Relaxed structures: CdHg2ZnS4

One point defect at a time was put into CdHg2ZnS4: S vacancy (next to 1 Hg and 3 Zn); S vacancy (next to 3 Cd and 1 Hg). The perfect cell has 32 atoms. Its lattice was held, and the atoms relaxed.

A neutral S vacancy (next to 1 Hg and 3 Zn) in CdHg2ZnS4 (R3m), 32-atom cell, relaxed in r2SCAN (VASP):
{"group": "R3m", "cell": {"a": 8.157, "c": 40.378}, "sites": [["Cd", "3a", 0, 0, 0.7498], ["Cd", "9b", 0.1706, 0.3413, 0.0858], ["Hg", "3a", 0, 0, 0.0011], ["Hg", "3a", 0, 0, 0.5463], ["Hg", "9b", 0.0027, 0.5014, 0.9973], ["Hg", "9b", 0.18, 0.3599, 0.8248], ["S", "3a", 0, 0, 0.0633], ["S", "3a", 0, 0, 0.3058], ["S", "3a", 0, 0, 0.8119], ["S", "9b", 0.0008, 0.5004, 0.0598], ["S", "9b", 0.1673, 0.3347, 0.8966], ["S", "9b", 0.1673, 0.3347, 0.6391], ["S", "9b", 0.1872, 0.3744, 0.1486], ["Zn", "3a", 0, 0, 0.2488], ["Zn", "9b", 0.196, 0.392, 0.5832]]}

A neutral S vacancy (next to 1 Hg and 3 Zn) in CdHg2ZnS4 (R3m), 32-atom cell, relaxed in PBEsol (VASP):
{"group": "R3m", "cell": {"a": 8.102, "c": 40.005}, "sites": [["Cd", "3a", 0, 0, 0.2502], ["Cd", "9b", 0.0066, 0.5033, 0.2474], ["Hg", "3a", 0, 0, 0.4568], ["Hg", "3a", 0, 0, 0.9996], ["Hg", "9b", 0.0242, 0.5121, 0.5074], ["Hg", "9b", 0.168, 0.336, 0.3359], ["S", "3a", 0, 0, 0.188], ["S", "3a", 0, 0, 0.694], ["S", "3a", 0, 0, 0.9369], ["S", "9b", 0.0005, 0.5003, 0.6941], ["S", "9b", 0.0024, 0.5012, 0.4371], ["S", "9b", 0.0419, 0.5209, 0.1844], ["S", "9b", 0.1672, 0.3345, 0.2733], ["Zn", "3a", 0, 0, 0.7514], ["Zn", "9b", 0.0545, 0.5273, 0.7506]]}

A neutral S vacancy (next to 3 Cd and 1 Hg) in CdHg2ZnS4 (R3m), 32-atom cell, relaxed in r2SCAN (VASP):
{"group": "R3m", "cell": {"a": 8.157, "c": 40.378}, "sites": [["Cd", "3a", 0, 0, 0.7498], ["Cd", "9b", 0.1789, 0.3578, 0.0818], ["Hg", "3a", 0, 0, 0.0344], ["Hg", "3a", 0, 0, 0.5053], ["Hg", "9b", 0.0007, 0.5004, 0.504], ["Hg", "9b", 0.1786, 0.3571, 0.3214], ["S", "3a", 0, 0, 0.3074], ["S", "3a", 0, 0, 0.5685], ["S", "3a", 0, 0, 0.8122], ["S", "9b", 0.0013, 0.5006, 0.8109], ["S", "9b", 0.1669, 0.3338, 0.9001], ["S", "9b", 0.1697, 0.3394, 0.3905], ["S", "9b", 0.1856, 0.3712, 0.643], ["Zn", "3a", 0, 0, 0.2506], ["Zn", "9b", 0.1704, 0.3407, 0.5853]]}

A neutral S vacancy (next to 3 Cd and 1 Hg) in CdHg2ZnS4 (R3m), 32-atom cell, relaxed in PBEsol (VASP):
{"group": "R3m", "cell": {"a": 8.102, "c": 40.005}, "sites": [["Cd", "3a", 0, 0, 0.2499], ["Cd", "9b", 0.0166, 0.5083, 0.2523], ["Hg", "3a", 0, 0, 0.4957], ["Hg", "3a", 0, 0, 0.9686], ["Hg", "9b", 0.0005, 0.5002, 0.4962], ["Hg", "9b", 0.0211, 0.5106, 0.0104], ["S", "3a", 0, 0, 0.1874], ["S", "3a", 0, 0, 0.4318], ["S", "3a", 0, 0, 0.6924], ["S", "9b", 0.0005, 0.5003, 0.4332], ["S", "9b", 0.0064, 0.5032, 0.9426], ["S", "9b", 0.0379, 0.5189, 0.6898], ["S", "9b", 0.1676, 0.3353, 0.5227], ["Zn", "3a", 0, 0, 0.7496], ["Zn", "9b", 0.0064, 0.5032, 0.748]]}
